Relaxed structures: SrCoTeO5

Films of SrCoTeO5 were cut with (010) or (110) faces. Each has the bulk's composition, and bare surfaces. Indices refer to the conventional cell of the ordered crystal (C2/c). The in-plane lattice was held at the bulk's, and all atoms relaxed.

SrCoTeO5 (C2/c), spin-polarized, relaxed in PBEsol:
{"group": "C2/c", "cell": {"a": 6.741, "b": 9.367, "c": 7.447, "beta": 112.89}, "sites": [["Co", "4e", 0, 0.3145, 0.25], ["O", "4e", 0, 0.0698, 0.75], ["O", "8f", 0.0948, 0.1949, 0.0917], ["O", "8f", 0.1962, 0.4444, 0.424], ["Sr", "4e", 0, 0.3344, 0.75], ["Te", "4a", 0, 0, 0]]}

SrCoTeO5 (C2/c), spin-polarized, relaxed in r2SCAN:
{"group": "C2/c", "cell": {"a": 6.746, "b": 9.425, "c": 7.401, "beta": 112.74}, "sites": [["Co", "4e", 0, 0.3114, 0.25], ["O", "4e", 0, 0.0668, 0.75], ["O", "8f", 0.0947, 0.1895, 0.088], ["O", "8f", 0.2042, 0.4461, 0.4246], ["Sr", "4e", 0, 0.3342, 0.75], ["Te", "4a", 0, 0, 0]]}

The (010) surface of SrCoTeO5 (C2/c), 9.4 Å film, spin-polarized, relaxed in HSE06:
32
Lattice="7.4467 -0.1416 0 -2.7414 6.311 0 0 0 21.3344" pbc="T T F"
O 1.921 2.314 6.588
O -0.94 3.926 6.588
Co 5.585 -0.106 6.844
Sr 1.862 -0.035 6.966
O 6.37 1.219 7.658
O 4.214 3.049 7.714
O 2.059 4.88 7.658
Te 2.351 2.988 8.226
Te -1.369 3.253 8.226
O 0.491 3.12 8.892
O 2.574 1.222 8.961
O -1.592 5.018 8.961
Sr 5.585 -0.106 10.012
O 5.703 2.377 9.966
O 2.725 3.721 9.966
Co 1.862 -0.035 10.292
Co 4.214 3.049 11.043
Sr 0.491 3.12 11.322
O 0.373 0.636 11.369
O 0.609 5.604 11.369
O 5.585 -0.106 12.443
O 3.502 1.792 12.373
O 4.927 4.307 12.373
Te 3.725 0.026 13.109
Te 4.703 6.072 13.109
O 1.862 -0.035 13.621
O -0.294 1.795 13.676
O 1.276 4.445 13.676
Sr 4.214 3.049 14.368
Co 0.491 3.12 14.491
O 4.155 0.7 14.746
O 4.274 5.399 14.746

The (010) surface of SrCoTeO5 (C2/c), 9.4 Å film, spin-polarized, relaxed in PBEsol:
32
Lattice="7.4469 0.0007 0 -2.6219 6.2101 0 0 0 21.3344" pbc="T T F"
O 1.943 2.331 6.612
O -0.842 3.88 6.612
Sr 1.862 0 6.952
Co 5.585 0 6.985
O 6.501 1.288 7.714
O 4.274 3.106 7.704
O 2.047 4.924 7.714
Te 2.401 3.022 8.246
Te -1.3 3.188 8.246
O 2.666 1.187 9.006
O 0.551 3.105 9.001
O -1.565 5.023 9.006
Sr 5.585 0 9.94
O 5.718 2.494 10.057
O 2.831 3.718 10.057
Co 1.862 0 10.213
Co 4.274 3.106 11.121
O 0.418 0.612 11.277
O 0.683 5.598 11.277
Sr 0.551 3.105 11.394
O 5.585 0 12.334
O 3.47 1.919 12.329
O 5.079 4.293 12.329
Te 3.735 0.084 13.089
Te 4.814 6.127 13.089
O 1.862 0 13.63
O -0.365 1.818 13.621
O 1.467 4.392 13.621
Co 0.551 3.105 14.349
Sr 4.274 3.106 14.382
O 4.193 0.775 14.723
O 4.356 5.436 14.723

The (010) surface of SrCoTeO5 (C2/c), 9.4 Å film, spin-polarized, relaxed in r2SCAN:
32
Lattice="7.4002 0.0015 0 -2.6047 6.2199 0 0 0 21.3344" pbc="T T F"
O 1.942 2.354 6.587
O -0.847 3.867 6.587
Sr 1.85 0 6.938
Co 5.55 0.001 6.903
O 6.436 1.293 7.659
O 4.248 3.111 7.673
O 2.06 4.929 7.659
Te 2.396 3.01 8.229
Te -1.301 3.21 8.229
O 0.548 3.11 8.932
O 2.66 1.223 8.966
O -1.564 4.998 8.966
Sr 5.55 0.001 9.978
O 5.71 2.478 9.982
O 2.786 3.744 9.982
Co 1.85 0 10.246
Co 4.248 3.111 11.089
O 0.388 0.634 11.352
Sr 0.548 3.11 11.357
O 0.707 5.587 11.352
O 5.55 0.001 12.402
O 3.438 1.888 12.369
O 5.058 4.334 12.369
Te 3.701 0.101 13.106
Te 4.794 6.121 13.106
O 1.85 0 13.661
O -0.338 1.818 13.675
O 1.433 4.402 13.675
Co 0.548 3.11 14.431
Sr 4.248 3.111 14.396
O 4.156 0.757 14.747
O 4.34 5.465 14.747

The (110) surface of SrCoTeO5 (C2/c), 10.4 Å film, spin-polarized, relaxed in HSE06:
32
Lattice="7.4467 -0.0783 0 -1.3709 5.6779 0 0 0 21.8967" pbc="T T F"
O 4.906 2.822 6.607
O 1.146 1.103 6.734
Sr 5.131 5.196 6.779
O 0.469 3.765 7.236
Co 1.062 5.552 7.499
O 4.283 0.382 7.716
Te 0.932 2.247 8.236
Te 4.692 2.189 8.312
O 2.809 2.824 8.342
O 6.552 1.505 8.389
O 5.096 3.962 9.034
O 1.483 0.649 9.272
O 0.727 3.246 9.865
Co -0.714 4.59 9.945
O 4.53 1.51 10.081
Sr 2.869 4.771 10.064
Sr 0.995 1.803 11.833
O -0.666 5.064 11.816
Co 4.578 1.985 11.952
O 3.137 3.329 12.031
O 3.751 0.248 12.625
O 6.215 2.534 12.862
O 4.758 4.992 13.508
O 1.055 3.75 13.554
Te -0.828 4.385 13.585
Te 2.932 4.328 13.66
O 0.952 0.514 14.181
Co 2.801 1.023 14.398
O 3.395 2.809 14.66
Sr 6.179 1.3 15.118
O 2.718 5.471 15.163
O 6.404 3.674 15.29

The (110) surface of SrCoTeO5 (C2/c), 10.4 Å film, spin-polarized, relaxed in PBEsol:
32
Lattice="7.4469 0.0004 0 -1.3109 5.6193 0 0 0 21.8967" pbc="T T F"
O 5.025 2.848 6.539
O 1.504 0.932 6.834
Sr 5.493 5.153 6.767
Co 1.515 5.275 7.131
O 0.675 3.69 7.181
O 4.432 0.359 7.688
O 6.741 1.486 8.261
Te 1.145 2.147 8.334
Te 4.889 2.225 8.28
O 2.994 2.832 8.442
O 5.329 4.031 8.987
O 1.556 0.684 9.594
O 0.79 3.287 9.899
Co -0.595 4.601 10.001
Sr 2.914 4.801 10.023
O 4.813 1.524 10.102
O -0.879 5.04 11.794
Sr 1.02 1.763 11.874
Co 4.529 1.963 11.896
O 3.144 3.276 11.998
O 3.689 0.26 12.303
O 6.052 2.533 12.91
O 0.94 3.732 13.454
Te -0.955 4.338 13.616
Te 2.789 4.417 13.563
O 4.64 5.078 13.636
O 0.813 0.585 14.209
O 3.259 2.874 14.716
Co 2.419 1.289 14.766
O 3.741 0.012 15.063
Sr 5.888 1.411 15.129
O 6.356 3.717 15.357

The (110) surface of SrCoTeO5 (C2/c), 10.4 Å film, spin-polarized, relaxed in r2SCAN:
32
Lattice="7.4002 0.0009 0 -1.3024 5.646 0 0 0 21.8967" pbc="T T F"
O 4.945 2.822 6.59
O 1.225 1.091 6.723
Sr 5.227 5.194 6.774
O 0.465 3.741 7.254
Co 1.171 5.474 7.398
O 4.272 0.402 7.7
Te 0.973 2.211 8.263
Te 4.704 2.218 8.313
O 2.825 2.876 8.325
O 6.558 1.493 8.414
O 5.118 4.008 9.023
O 1.572 0.602 9.278
O 0.74 3.21 9.896
Co -0.665 4.573 9.937
Sr 2.827 4.813 10.04
O 4.518 1.555 10.103
O -0.608 5.041 11.793
Sr 1.083 1.782 11.857
Co 4.575 2.022 11.96
O 3.17 3.385 12.001
O 3.64 0.347 12.618
O 6.192 2.588 12.874
O 4.752 5.103 13.483
O 1.085 3.719 13.572
Te -0.794 4.377 13.584
Te 2.937 4.385 13.634
O 0.94 0.547 14.197
Co 2.739 1.121 14.499
O 3.445 2.855 14.643
Sr 6.083 1.402 15.123
O 2.685 5.505 15.174
O 6.365 3.774 15.306
